Relaxed structures: Si

One point defect at a time was put into strained Si: Si vacancy (site 1 of 2); Si vacancy (site 2 of 2). The perfect cell has 32 atoms. Its lattice was held, and the atoms relaxed.

Si (R-3), under -1% of biaxial strain in the (0001) plane, relaxed in PBEsol (VASP):
{"group": "R-3", "cell": {"a": 9.275, "c": 5.641}, "sites": [["Si", "6c", 0, 0, 0.2858], ["Si", "18f", 0.0342, 0.7675, 0.2426]]}

A neutral Si vacancy (site 1 of 2) in Si (R-3), under -1% of biaxial strain in the (0001) plane, 32-atom cell, relaxed in PBEsol (VASP):
31
Lattice="4.6374 -2.6774 7.521 -4.6374 -2.6774 7.521 0 -5.3548 -7.521" pbc="T T T"
Si -0.096 -5.274 -5.83
Si 0.024 -5.388 -3.388
Si -2.337 -5.124 -0.533
Si 1.406 -3.523 -0.459
Si 1.097 -7.451 -0.36
Si -0.024 -5.389 -0.404
Si -3.242 -6.163 1.369
Si 0.871 -2.092 1.369
Si 2.319 -6.731 1.861
Si 0.099 -5.504 2.038
Si -1.395 -7.291 2.358
Si -0.871 -3.331 2.359
Si 1.422 -8.731 3.156
Si -3.824 -4.836 3.227
Si 2.307 -2.428 3.244
Si 3.537 -6.006 4.087
Si -1.404 -1.901 4.187
Si -2.3 -8.33 4.261
Si 0.923 -7.517 5.112
Si -2.357 -5.133 5.121
Si 1.392 -3.446 5.191
Si -0.008 -5.362 5.346
Si -0.92 -8.615 6.135
Si 3.246 -4.654 6.057
Si -2.281 -2.97 6.126
Si -0.016 -5.478 7.787
Si 2.331 -5.671 8.005
Si -0.816 -3.265 8.022
Si -1.421 -7.403 8.092
Si 0.016 -5.3 10.982
Si 0.009 -5.416 13.423

A neutral Si vacancy (site 2 of 2) in Si (R-3), under -1% of biaxial strain in the (0001) plane, 32-atom cell, relaxed in PBEsol (VASP):
{"group": "R3", "cell": {"a": 9.275, "c": 22.563}, "sites": [["Si", "3a", 0, 0, 0.0387], ["Si", "3a", 0, 0, 0.3198], ["Si", "3a", 0, 0, 0.427], ["Si", "3a", 0, 0, 0.574], ["Si", "3a", 0, 0, 0.6826], ["Si", "3a", 0, 0, 0.8175], ["Si", "3a", 0, 0, 0.9301], ["Si", "9b", 0.024, 0.2638, 0.5602], ["Si", "9b", 0.0354, 0.2683, 0.3135], ["Si", "9b", 0.0372, 0.2651, 0.0628], ["Si", "9b", 0.0486, 0.4435, 0.4813], ["Si", "9b", 0.0938, 0.6936, 0.356], ["Si", "9b", 0.0956, 0.7013, 0.6016], ["Si", "9b", 0.0973, 0.6968, 0.109], ["Si", "9b", 0.1116, 0.6715, 0.8595]]}
